Relaxed structures: WGeSi

In WGeSi, every Ge atom was replaced by Pd or Sn. Each began in the structure of WGeSi, and the atoms and the lattice relaxed within its symmetry.

WGeSi (Cm), relaxed in LDA (VASP):
{"group": "Cm", "cell": {"a": 8.606, "b": 3.244, "c": 12.598, "beta": 107.11}, "sites": [["Ge", "2a", 0.0033, 0.5, 0.1675], ["Ge", "2a", 0.2461, 0.5, 0.0792], ["Ge", "2a", 0.2498, 0.5, 0.4153], ["Ge", "2a", 0.2508, 0, 0.587], ["Si", "2a", 0.0054, 0, 0.6696], ["Si", "2a", 0.25, 0, 0.9116], ["Si", "2a", 0.4958, 0.5, 0.336], ["Si", "2a", 0.4987, 0, 0.8341], ["W", "2a", 0.0006, 0.5, 0.502], ["W", "2a", 0.2499, 0.5, 0.7523], ["W", "2a", 0.2524, 0, 0.2512], ["W", "2a", 0.4973, 0.5, 0.9942]]}

WPdSi (Cm), relaxed in PBEsol (GPAW):
{"group": "Cm", "cell": {"a": 9.518, "b": 2.791, "c": 13.43, "beta": 106.01}, "sites": [["Pd", "2a", 0.1467, 0.5, 0.1667], ["Pd", "2a", 0.147, 0.5, 0.4362], ["Pd", "2a", 0.3305, 0, 0.6317], ["Pd", "2a", 0.3512, 0, 0.0852], ["Si", "2a", 0.1089, 0.5, 0.6139], ["Si", "2a", 0.2378, 0.5, 0.9267], ["Si", "2a", 0.268, 0, 0.3208], ["Si", "2a", 0.3893, 0, 0.8224], ["W", "2a", 0.0291, 0, 0.9802], ["W", "2a", 0.0958, 0, 0.7694], ["W", "2a", 0.4265, 0.5, 0.4757], ["W", "2a", 0.4694, 0.5, 0.271]]}

WPdSi (Cm), relaxed in LDA (VASP):
{"group": "Cm", "cell": {"a": 9.46, "b": 2.772, "c": 13.353, "beta": 106.01}, "sites": [["Pd", "2a", 0.1464, 0.5, 0.1667], ["Pd", "2a", 0.147, 0.5, 0.4362], ["Pd", "2a", 0.331, 0, 0.6316], ["Pd", "2a", 0.351, 0, 0.0853], ["Si", "2a", 0.1098, 0.5, 0.6138], ["Si", "2a", 0.2378, 0.5, 0.9272], ["Si", "2a", 0.2672, 0, 0.3205], ["Si", "2a", 0.3894, 0, 0.8222], ["W", "2a", 0.0289, 0, 0.9805], ["W", "2a", 0.0959, 0, 0.7694], ["W", "2a", 0.4264, 0.5, 0.4756], ["W", "2a", 0.4692, 0.5, 0.2709]]}

WSnSi (Cm), relaxed in PBEsol (GPAW):
{"group": "Cm", "cell": {"a": 9.144, "b": 3.372, "c": 13.342, "beta": 107.88}, "sites": [["Si", "2a", 0.0155, 0, 0.6734], ["Si", "2a", 0.2481, 0, 0.9035], ["Si", "2a", 0.4872, 0.5, 0.3424], ["Si", "2a", 0.4974, 0, 0.8334], ["Sn", "2a", 0.01, 0.5, 0.1705], ["Sn", "2a", 0.2418, 0.5, 0.0699], ["Sn", "2a", 0.244, 0.5, 0.4148], ["Sn", "2a", 0.2587, 0, 0.5953], ["W", "2a", 0.0014, 0.5, 0.5055], ["W", "2a", 0.2423, 0.5, 0.7572], ["W", "2a", 0.267, 0, 0.2546], ["W", "2a", 0.4865, 0.5, 0.9794]]}

WSnSi (Cm), relaxed in LDA (VASP):
{"group": "Cm", "cell": {"a": 9.117, "b": 3.358, "c": 13.293, "beta": 107.95}, "sites": [["Si", "2a", 0.0158, 0, 0.6734], ["Si", "2a", 0.249, 0, 0.9032], ["Si", "2a", 0.4866, 0.5, 0.3426], ["Si", "2a", 0.4974, 0, 0.8336], ["Sn", "2a", 0.0102, 0.5, 0.1707], ["Sn", "2a", 0.2416, 0.5, 0.0697], ["Sn", "2a", 0.2439, 0.5, 0.4147], ["Sn", "2a", 0.2585, 0, 0.5954], ["W", "2a", 0.0013, 0.5, 0.5055], ["W", "2a", 0.242, 0.5, 0.7572], ["W", "2a", 0.2672, 0, 0.2545], ["W", "2a", 0.4866, 0.5, 0.9794]]}

WPdSi (Cm), held on the lattice of WGeSi, relaxed in r2SCAN (VASP):
{"group": "Cm", "cell": {"a": 8.626, "b": 3.268, "c": 12.664, "beta": 106.8}, "sites": [["Pd", "2a", 0.0248, 0.5, 0.1769], ["Pd", "2a", 0.2132, 0.5, 0.4055], ["Pd", "2a", 0.2384, 0, 0.5782], ["Pd", "2a", 0.2627, 0.5, 0.0816], ["Si", "2a", 0.0021, 0, 0.6694], ["Si", "2a", 0.0026, 0.5, 0.8298], ["Si", "2a", 0.2471, 0, 0.9127], ["Si", "2a", 0.4943, 0.5, 0.3491], ["W", "2a", 0.257, 0.5, 0.7557], ["W", "2a", 0.2812, 0, 0.255], ["W", "2a", 0.4796, 0, 0.5023], ["W", "2a", 0.497, 0.5, 0.984]]}

WPdSi (Cm), held on the lattice of WGeSi, relaxed in PBEsol (GPAW):
{"group": "Cm", "cell": {"a": 8.641, "b": 3.257, "c": 12.647, "beta": 107.12}, "sites": [["Pd", "2a", 0.0205, 0.5, 0.1757], ["Pd", "2a", 0.2207, 0.5, 0.4107], ["Pd", "2a", 0.2416, 0, 0.5804], ["Pd", "2a", 0.2596, 0.5, 0.083], ["Si", "2a", 0.0004, 0, 0.6671], ["Si", "2a", 0.0019, 0.5, 0.8297], ["Si", "2a", 0.2464, 0, 0.9152], ["Si", "2a", 0.4993, 0.5, 0.3411], ["W", "2a", 0.2565, 0.5, 0.7571], ["W", "2a", 0.2762, 0, 0.257], ["W", "2a", 0.481, 0, 0.4969], ["W", "2a", 0.4959, 0.5, 0.9861]]}

WPdSi (Cm), held on the lattice of WGeSi, relaxed in LDA (VASP):
{"group": "Cm", "cell": {"a": 8.606, "b": 3.244, "c": 12.598, "beta": 107.11}, "sites": [["Pd", "2a", 0.0212, 0.5, 0.1762], ["Pd", "2a", 0.2193, 0.5, 0.4096], ["Pd", "2a", 0.241, 0, 0.5795], ["Pd", "2a", 0.2603, 0.5, 0.0832], ["Si", "2a", 0.0004, 0, 0.667], ["Si", "2a", 0.0017, 0.5, 0.8299], ["Si", "2a", 0.2469, 0, 0.9154], ["Si", "2a", 0.4989, 0.5, 0.3423], ["W", "2a", 0.2562, 0.5, 0.7564], ["W", "2a", 0.2768, 0, 0.2562], ["W", "2a", 0.4808, 0, 0.4979], ["W", "2a", 0.4964, 0.5, 0.9864]]}
